Relaxed structures: Ti3Ni2Au3

In Ti3Ni2Au3, one Ti atom in 9 was replaced by Sc, Hf or Ta. All runs used one cell of 24 atoms, in which the atoms and the lattice relaxed.

Sc substituting for Ti in Ti3Ni2Au3 (P-62m), 1 in 9, relaxed in r2SCAN:
24
Lattice="3.3699 -5.8901 -3.0908 -6.7534 0 -3.1062 3.3699 5.8901 -3.0908" pbc="T T T"
Au 0.8 -1.424 -7.683
Au -1.643 0 -7.731
Au 0.8 1.424 -7.683
Ti -1.335 -2.567 -6.209
Ti -1.335 2.567 -6.209
Ti 2.754 0 -6.136
Ni -3.345 -1.989 -4.893
Ni -3.345 1.989 -4.893
Au -1.629 0 -4.723
Ni 3.376 -1.981 -4.641
Au 0.803 -1.442 -4.62
Au 0.803 1.442 -4.62
Ni 3.376 1.981 -4.641
Ni -0.02 -3.894 -4.387
Ni -0.02 3.894 -4.387
Ti 2.008 -3.493 -3.091
Ti -1.519 -2.386 -3.083
Sc -3.957 0 -3.109
Ti 2.801 0 -3.144
Ti -1.519 2.386 -3.083
Ti 2.008 3.493 -3.091
Au 0.817 -1.426 -1.623
Au 0.817 1.426 -1.623
Au -1.65 0 -1.508

Sc substituting for Ti in Ti3Ni2Au3 (P-62m), 1 in 9, relaxed in PBEsol:
24
Lattice="3.3531 -5.8516 -3.0629 -6.7184 0 -3.0767 3.3531 5.8516 -3.0629" pbc="T T T"
Au -1.634 0 -7.657
Au 0.797 -1.415 -7.615
Au 0.797 1.415 -7.615
Ti -1.327 -2.532 -6.151
Ti -1.327 2.532 -6.151
Ti 2.738 0 -6.081
Ni -3.331 -1.975 -4.828
Ni -3.331 1.975 -4.828
Au -1.619 0 -4.681
Ni 3.357 -1.965 -4.6
Au 0.8 -1.431 -4.579
Au 0.8 1.431 -4.579
Ni 3.357 1.965 -4.6
Ni -0.018 -3.872 -4.366
Ni -0.018 3.872 -4.366
Ti 2 -3.474 -3.063
Ti -1.502 -2.365 -3.055
Sc -3.942 0 -3.079
Ti 2.78 0 -3.112
Ti -1.502 2.365 -3.055
Ti 2 3.474 -3.063
Au 0.811 -1.417 -1.605
Au 0.811 1.417 -1.605
Au -1.639 0 -1.494

Sc substituting for Ti in Ti3Ni2Au3 (P-62m), 1 in 9, relaxed in r2SCAN+rVV10:
24
Lattice="3.3578 -5.8686 -3.0756 -6.7304 0 -3.0922 3.3578 5.8686 -3.0756" pbc="T T T"
Au -1.637 0 -7.693
Au 0.795 -1.416 -7.648
Au 0.795 1.416 -7.648
Ti -1.327 -2.555 -6.18
Ti -1.327 2.555 -6.18
Ti 2.738 0 -6.105
Ni -3.333 -1.981 -4.872
Ni -3.333 1.981 -4.872
Au -1.62 0 -4.705
Ni 3.363 -1.974 -4.619
Au 0.797 -1.435 -4.597
Au 0.797 1.435 -4.597
Ni 3.363 1.974 -4.619
Ni -0.022 -3.881 -4.364
Ni -0.022 3.881 -4.364
Ti 2.003 -3.483 -3.076
Ti -1.514 -2.373 -3.068
Sc -3.943 0 -3.095
Ti 2.787 0 -3.128
Ti -1.514 2.373 -3.068
Ti 2.003 3.483 -3.076
Au 0.812 -1.418 -1.613
Au 0.812 1.418 -1.613
Au -1.642 0 -1.5

Hf substituting for Ti in Ti3Ni2Au3 (P-62m), 1 in 9, relaxed in r2SCAN:
24
Lattice="3.378 -5.8849 -3.0896 -6.7671 0 -3.1021 3.378 5.8849 -3.0896" pbc="T T T"
Au 0.805 -1.438 -7.697
Au -1.651 0 -7.728
Au 0.805 1.438 -7.697
Ti -1.334 -2.551 -6.204
Ti -1.334 2.551 -6.204
Ti 2.742 0 -6.123
Ni -3.355 -1.968 -4.868
Ni -3.355 1.968 -4.868
Au -1.623 0 -4.733
Ni 3.38 -1.978 -4.641
Au 0.806 -1.454 -4.615
Au 0.806 1.454 -4.615
Ni 3.38 1.978 -4.641
Ni -0.022 -3.912 -4.407
Ni -0.022 3.912 -4.407
Ti 2.01 -3.484 -3.09
Ti -1.512 -2.387 -3.079
Hf -3.944 0 -3.105
Ti 2.795 0 -3.149
Ti -1.512 2.387 -3.079
Ti 2.01 3.484 -3.09
Au 0.824 -1.433 -1.605
Au 0.824 1.433 -1.605
Au -1.651 0 -1.485

Hf substituting for Ti in Ti3Ni2Au3 (P-62m), 1 in 9, relaxed in PBEsol:
24
Lattice="3.3587 -5.8497 -3.0644 -6.7289 0 -3.0773 3.3587 5.8497 -3.0644" pbc="T T T"
Au -1.641 0 -7.664
Au 0.8 -1.429 -7.633
Au 0.8 1.429 -7.633
Ti -1.324 -2.527 -6.154
Ti -1.324 2.527 -6.154
Ti 2.723 0 -6.072
Ni -3.337 -1.956 -4.822
Ni -3.337 1.956 -4.822
Au -1.614 0 -4.699
Ni 3.36 -1.965 -4.603
Au 0.801 -1.445 -4.579
Au 0.801 1.445 -4.579
Ni 3.36 1.965 -4.603
Ni -0.021 -3.889 -4.376
Ni -0.021 3.889 -4.376
Ti 2.003 -3.469 -3.066
Ti -1.501 -2.364 -3.054
Hf -3.93 0 -3.08
Ti 2.771 0 -3.124
Ti -1.501 2.364 -3.054
Ti 2.003 3.469 -3.066
Au 0.818 -1.425 -1.592
Au 0.818 1.425 -1.592
Au -1.639 0 -1.472

Hf substituting for Ti in Ti3Ni2Au3 (P-62m), 1 in 9, relaxed in r2SCAN+rVV10:
24
Lattice="3.3651 -5.8628 -3.0754 -6.7426 0 -3.0893 3.3651 5.8628 -3.0754" pbc="T T T"
Au 0.799 -1.429 -7.662
Au -1.644 0 -7.694
Au 0.799 1.429 -7.662
Ti -1.325 -2.543 -6.177
Ti -1.325 2.543 -6.177
Ti 2.726 0 -6.094
Ni -3.342 -1.96 -4.853
Ni -3.342 1.96 -4.853
Au -1.614 0 -4.717
Ni 3.367 -1.972 -4.62
Au 0.801 -1.447 -4.592
Au 0.801 1.447 -4.592
Ni 3.367 1.972 -4.62
Ni -0.024 -3.897 -4.381
Ni -0.024 3.897 -4.381
Ti 2.005 -3.476 -3.076
Ti -1.509 -2.372 -3.066
Hf -3.931 0 -3.092
Ti 2.781 0 -3.135
Ti -1.509 2.372 -3.066
Ti 2.005 3.476 -3.076
Au 0.819 -1.424 -1.6
Au 0.819 1.424 -1.6
Au -1.642 0 -1.476

Ta substituting for Ti in Ti3Ni2Au3 (P-62m), 1 in 9, relaxed in r2SCAN:
24
Lattice="3.3843 -5.8592 -3.0746 -6.7734 0 -3.08 3.3843 5.8592 -3.0746" pbc="T T T"
Au 0.822 -1.444 -7.699
Au -1.661 0 -7.685
Au 0.822 1.444 -7.699
Ti -1.353 -2.477 -6.169
Ti -1.353 2.477 -6.169
Ti 2.75 0 -6.109
Ni -3.375 -1.936 -4.737
Au -1.631 0 -4.675
Ni -3.375 1.936 -4.737
Ni 3.382 -1.965 -4.618
Au 0.816 -1.453 -4.599
Au 0.816 1.453 -4.599
Ni 3.382 1.965 -4.618
Ni -0.016 -3.922 -4.488
Ni -0.016 3.922 -4.488
Ti 1.993 -3.445 -3.074
Ti -1.462 -2.389 -3.064
Ta -3.922 0 -3.082
Ti 2.788 0 -3.113
Ti -1.462 2.389 -3.064
Ti 1.993 3.445 -3.074
Au 0.831 -1.431 -1.544
Au -1.652 0 -1.491
Au 0.831 1.431 -1.544

Ta substituting for Ti in Ti3Ni2Au3 (P-62m), 1 in 9, relaxed in PBEsol:
24
Lattice="3.3695 -5.8382 -3.0391 -6.7418 0 -3.0422 3.3695 5.8382 -3.0391" pbc="T T T"
Au 0.819 -1.435 -7.609
Au -1.649 0 -7.592
Au 0.819 1.435 -7.609
Ti -1.343 -2.464 -6.095
Ti -1.343 2.464 -6.095
Ti 2.737 0 -6.038
Ni -3.358 -1.937 -4.68
Ni -3.358 1.937 -4.68
Ni 3.369 -1.959 -4.567
Au -1.623 0 -4.616
Ni 3.369 1.959 -4.567
Au 0.813 -1.443 -4.545
Au 0.813 1.443 -4.545
Ni -0.013 -3.901 -4.431
Ni -0.013 3.901 -4.431
Ti 2.77 0 -3.076
Ti 1.99 -3.438 -3.039
Ti -1.456 -2.374 -3.028
Ta -3.916 0 -3.043
Ti -1.456 2.374 -3.028
Ti 1.99 3.438 -3.039
Au 0.826 -1.424 -1.529
Au -1.643 0 -1.473
Au 0.826 1.424 -1.529

Ta substituting for Ti in Ti3Ni2Au3 (P-62m), 1 in 9, relaxed in r2SCAN+rVV10:
24
Lattice="3.3762 -5.8472 -3.0537 -6.7546 0 -3.0562 3.3762 5.8472 -3.0537" pbc="T T T"
Au 0.821 -1.441 -7.641
Au -1.653 0 -7.631
Au 0.821 1.441 -7.641
Ti -1.36 -2.454 -6.122
Ti 2.75 0 -6.072
Ti -1.36 2.454 -6.122
Ni -3.369 -1.935 -4.672
Ni -3.369 1.935 -4.672
Ni 3.375 -1.958 -4.588
Au 0.818 -1.446 -4.57
Au -1.629 0 -4.631
Au 0.818 1.446 -4.57
Ni 3.375 1.958 -4.588
Ni -0.011 -3.911 -4.484
Ni -0.011 3.911 -4.484
Ti 1.991 -3.438 -3.053
Ta -3.929 0 -3.057
Ti 2.78 0 -3.088
Ti 1.991 3.438 -3.053
Ti -1.441 -2.386 -3.044
Ti -1.441 2.386 -3.044
Au 0.827 -1.43 -1.534
Au -1.646 0 -1.485
Au 0.827 1.43 -1.534
